Relaxed structures: Ag3NO3Se

In Ag3NO3Se, one N atom in 4 was replaced by P, Ge or As. All runs used one cell of 32 atoms, in which the atoms and the lattice relaxed.

Ag3NO3Se (R3c), relaxed in r2SCAN+D3(BJ)-ATM:
{"group": "R3c", "cell": {"a": 8.426, "c": 11.47}, "sites": [["Ag", "18b", 0.0596, 0.262, 0.002], ["N", "6a", 0, 0, 0.0698], ["O", "18b", 0.0771, 0.21, 0.2757], ["Se", "6a", 0, 0, 0.2199]]}

P substituting for N in Ag3NO3Se (R3c), 1 in 4, relaxed in r2SCAN:
{"group": "R3", "cell": {"a": 8.537, "c": 23.537}, "sites": [["Ag", "9b", 0.0963, 0.7227, 0.6678], ["Ag", "9b", 0.1261, 0.7202, 0.1681], ["Ag", "9b", 0.1347, 0.4084, 0.4178], ["Ag", "9b", 0.142, 0.4057, 0.9201], ["N", "3a", 0, 0, 0.2902], ["N", "3a", 0, 0, 0.5324], ["N", "3a", 0, 0, 0.7835], ["O", "9b", 0.1902, 0.4613, 0.5501], ["O", "9b", 0.1946, 0.4615, 0.0577], ["O", "9b", 0.2029, 0.7435, 0.8107], ["O", "9b", 0.2093, 0.1084, 0.6332], ["P", "3a", 0, 0, 0.0195], ["Se", "3a", 0, 0, 0.1168], ["Se", "3a", 0, 0, 0.3634], ["Se", "3a", 0, 0, 0.6055], ["Se", "3a", 0, 0, 0.8576]]}

P substituting for N in Ag3NO3Se (R3c), 1 in 4, relaxed in PBEsol:
{"group": "R3", "cell": {"a": 8.442, "c": 23.661}, "sites": [["Ag", "9b", 0.0947, 0.7216, 0.6686], ["Ag", "9b", 0.131, 0.7243, 0.1688], ["Ag", "9b", 0.1428, 0.4102, 0.4181], ["Ag", "9b", 0.1493, 0.4083, 0.9197], ["N", "3a", 0, 0, 0.289], ["N", "3a", 0, 0, 0.5317], ["N", "3a", 0, 0, 0.7838], ["O", "9b", 0.1816, 0.4592, 0.5508], ["O", "9b", 0.1857, 0.4589, 0.0569], ["O", "9b", 0.1953, 0.7385, 0.8105], ["O", "9b", 0.2137, 0.1112, 0.6329], ["P", "3a", 0, 0, 0.0186], ["Se", "3a", 0, 0, 0.1163], ["Se", "3a", 0, 0, 0.3629], ["Se", "3a", 0, 0, 0.6056], ["Se", "3a", 0, 0, 0.8586]]}

P substituting for N in Ag3NO3Se (R3c), 1 in 4, relaxed in r2SCAN+D3(BJ)-ATM:
{"group": "R3", "cell": {"a": 8.501, "c": 23.337}, "sites": [["Ag", "9b", 0.0936, 0.7206, 0.6679], ["Ag", "9b", 0.1235, 0.7186, 0.1681], ["Ag", "9b", 0.1317, 0.4079, 0.4174], ["Ag", "9b", 0.1406, 0.4053, 0.9197], ["N", "3a", 0, 0, 0.29], ["N", "3a", 0, 0, 0.5321], ["N", "3a", 0, 0, 0.7829], ["O", "9b", 0.1925, 0.4598, 0.5502], ["O", "9b", 0.1977, 0.4599, 0.0583], ["O", "9b", 0.2057, 0.7476, 0.8108], ["O", "9b", 0.2102, 0.1054, 0.6338], ["P", "3a", 0, 0, 0.0186], ["Se", "3a", 0, 0, 0.1165], ["Se", "3a", 0, 0, 0.3637], ["Se", "3a", 0, 0, 0.6056], ["Se", "3a", 0, 0, 0.8574]]}

Ge substituting for N in Ag3NO3Se (R3c), 1 in 4, relaxed in r2SCAN:
{"group": "R3", "cell": {"a": 8.532, "c": 23.62}, "sites": [["Ag", "9b", 0.0762, 0.7172, 0.6689], ["Ag", "9b", 0.1218, 0.4105, 0.4167], ["Ag", "9b", 0.1228, 0.7185, 0.1691], ["Ag", "9b", 0.1451, 0.4014, 0.9215], ["Ge", "3a", 0, 0, 0.0101], ["N", "3a", 0, 0, 0.2916], ["N", "3a", 0, 0, 0.5311], ["N", "3a", 0, 0, 0.7807], ["O", "9b", 0.1901, 0.4616, 0.5474], ["O", "9b", 0.2002, 0.4591, 0.0589], ["O", "9b", 0.2065, 0.7471, 0.8152], ["O", "9b", 0.2085, 0.0884, 0.6319], ["Se", "3a", 0, 0, 0.1193], ["Se", "3a", 0, 0, 0.3649], ["Se", "3a", 0, 0, 0.6039], ["Se", "3a", 0, 0, 0.8548]]}

Ge substituting for N in Ag3NO3Se (R3c), 1 in 4, relaxed in PBEsol:
{"group": "R3", "cell": {"a": 8.428, "c": 23.718}, "sites": [["Ag", "9b", 0.0228, 0.6169, 0.6627], ["Ag", "9b", 0.0499, 0.2543, 0.2498], ["Ag", "9b", 0.0551, 0.7933, 0.4969], ["Ag", "9b", 0.0711, 0.4868, 0.4123], ["Ge", "3a", 0, 0, 0.9917], ["N", "3a", 0, 0, 0.2188], ["N", "3a", 0, 0, 0.4697], ["N", "3a", 0, 0, 0.7096], ["O", "9b", 0.0549, 0.2069, 0.1182], ["O", "9b", 0.0699, 0.2115, 0.6085], ["O", "9b", 0.0765, 0.8662, 0.8523], ["O", "9b", 0.0883, 0.2128, 0.3685], ["Se", "3a", 0, 0, 0.144], ["Se", "3a", 0, 0, 0.396], ["Se", "3a", 0, 0, 0.6355], ["Se", "3a", 0, 0, 0.8822]]}

Ge substituting for N in Ag3NO3Se (R3c), 1 in 4, relaxed in r2SCAN+D3(BJ)-ATM:
{"group": "R3", "cell": {"a": 8.496, "c": 23.443}, "sites": [["Ag", "9b", 0.0249, 0.617, 0.6641], ["Ag", "9b", 0.0421, 0.257, 0.2501], ["Ag", "9b", 0.0513, 0.7878, 0.4975], ["Ag", "9b", 0.0675, 0.478, 0.412], ["Ge", "3a", 0, 0, 0.991], ["N", "3a", 0, 0, 0.22], ["N", "3a", 0, 0, 0.4691], ["N", "3a", 0, 0, 0.7083], ["O", "9b", 0.0645, 0.2063, 0.1193], ["O", "9b", 0.0789, 0.2091, 0.607], ["O", "9b", 0.0837, 0.8753, 0.8518], ["O", "9b", 0.086, 0.209, 0.3677], ["Se", "3a", 0, 0, 0.1455], ["Se", "3a", 0, 0, 0.396], ["Se", "3a", 0, 0, 0.6346], ["Se", "3a", 0, 0, 0.8814]]}

As substituting for N in Ag3NO3Se (R3c), 1 in 4, relaxed in r2SCAN:
{"group": "R3", "cell": {"a": 8.559, "c": 23.622}, "sites": [["Ag", "9b", 0.0274, 0.6144, 0.6644], ["Ag", "9b", 0.0517, 0.7909, 0.4985], ["Ag", "9b", 0.0589, 0.2574, 0.249], ["Ag", "9b", 0.0723, 0.4784, 0.413], ["As", "3a", 0, 0, 0.9845], ["N", "3a", 0, 0, 0.217], ["N", "3a", 0, 0, 0.4688], ["N", "3a", 0, 0, 0.7088], ["O", "9b", 0.0597, 0.2042, 0.1174], ["O", "9b", 0.0647, 0.2043, 0.6082], ["O", "9b", 0.0776, 0.8707, 0.8543], ["O", "9b", 0.0961, 0.2086, 0.3682], ["Se", "3a", 0, 0, 0.1431], ["Se", "3a", 0, 0, 0.396], ["Se", "3a", 0, 0, 0.6359], ["Se", "3a", 0, 0, 0.8817]]}

As substituting for N in Ag3NO3Se (R3c), 1 in 4, relaxed in PBEsol:
{"group": "R3", "cell": {"a": 8.46, "c": 23.754}, "sites": [["Ag", "9b", 0.0779, 0.7184, 0.67], ["Ag", "9b", 0.129, 0.7223, 0.1687], ["Ag", "9b", 0.1426, 0.4111, 0.418], ["Ag", "9b", 0.1528, 0.4082, 0.9201], ["As", "3a", 0, 0, 0.0144], ["N", "3a", 0, 0, 0.2899], ["N", "3a", 0, 0, 0.5305], ["N", "3a", 0, 0, 0.7834], ["O", "9b", 0.1801, 0.4606, 0.55], ["O", "9b", 0.1853, 0.4596, 0.0576], ["O", "9b", 0.1967, 0.7397, 0.8122], ["O", "9b", 0.2131, 0.0984, 0.6314], ["Se", "3a", 0, 0, 0.1177], ["Se", "3a", 0, 0, 0.3635], ["Se", "3a", 0, 0, 0.6041], ["Se", "3a", 0, 0, 0.858]]}

As substituting for N in Ag3NO3Se (R3c), 1 in 4, relaxed in r2SCAN+D3(BJ)-ATM:
{"group": "R3", "cell": {"a": 8.52, "c": 23.433}, "sites": [["Ag", "9b", 0.0264, 0.6159, 0.664], ["Ag", "9b", 0.0506, 0.7885, 0.4985], ["Ag", "9b", 0.0553, 0.2578, 0.2493], ["Ag", "9b", 0.0719, 0.4775, 0.4133], ["As", "3a", 0, 0, 0.9857], ["N", "3a", 0, 0, 0.2178], ["N", "3a", 0, 0, 0.469], ["N", "3a", 0, 0, 0.7088], ["O", "9b", 0.063, 0.2056, 0.1174], ["O", "9b", 0.07, 0.2062, 0.6074], ["O", "9b", 0.0814, 0.8733, 0.8546], ["O", "9b", 0.0931, 0.2092, 0.3677], ["Se", "3a", 0, 0, 0.1434], ["Se", "3a", 0, 0, 0.3958], ["Se", "3a", 0, 0, 0.6354], ["Se", "3a", 0, 0, 0.8824]]}
